Relaxed structures: Sn3Ge4C

One point defect at a time was put into Sn3Ge4C: C vacancy; Ge vacancy (site 3 of 4); Sn vacancy (site 1 of 3). The perfect cell has 32 atoms. Its lattice was held, and the atoms relaxed.

A neutral Sn vacancy (site 1 of 3) in Sn3Ge4C (P3m1), 32-atom cell, relaxed in r2SCAN:
{"group": "P3m1", "cell": {"a": 8.098, "c": 13.526}, "sites": [["C", "1b", "1/3", "2/3", 0.8349], ["C", "3d", 0.3328, 0.1664, 0.8347], ["Ge", "1a", 0, 0, 0.0822], ["Ge", "1a", 0, 0, 0.4552], ["Ge", "1b", "1/3", "2/3", 0.6862], ["Ge", "1c", "2/3", "1/3", 0.142], ["Ge", "3d", 0.0004, 0.5002, 0.0817], ["Ge", "3d", 0.0104, 0.5052, 0.4123], ["Ge", "3d", 0.1663, 0.3326, 0.1425], ["Ge", "3d", 0.2927, 0.1464, 0.6879], ["Sn", "1a", 0, 0, 0.8868], ["Sn", "1c", "2/3", "1/3", 0.3399], ["Sn", "3d", 0.0008, 0.5004, 0.8833], ["Sn", "3d", 0.1521, 0.3043, 0.3398], ["Sn", "3d", 0.5044, 0.0087, 0.6059]]}

A neutral Sn vacancy (site 1 of 3) in Sn3Ge4C (P3m1), 32-atom cell, relaxed in PBEsol:
{"group": "P3m1", "cell": {"a": 8.069, "c": 13.501}, "sites": [["C", "1b", "1/3", "2/3", 0.8332], ["C", "3d", 0.3247, 0.1623, 0.8344], ["Ge", "1a", 0, 0, 0.0838], ["Ge", "1a", 0, 0, 0.4673], ["Ge", "1b", "1/3", "2/3", 0.6855], ["Ge", "1c", "2/3", "1/3", 0.1405], ["Ge", "3d", 0, 0.5, 0.0796], ["Ge", "3d", 0.0111, 0.5056, 0.4131], ["Ge", "3d", 0.1667, 0.3333, 0.1427], ["Ge", "3d", 0.2642, 0.1321, 0.6875], ["Sn", "1a", 0, 0, 0.8899], ["Sn", "1c", "2/3", "1/3", 0.3379], ["Sn", "3d", 0.001, 0.5005, 0.8796], ["Sn", "3d", 0.1491, 0.2983, 0.3406], ["Sn", "3d", 0.5114, 0.0228, 0.607]]}
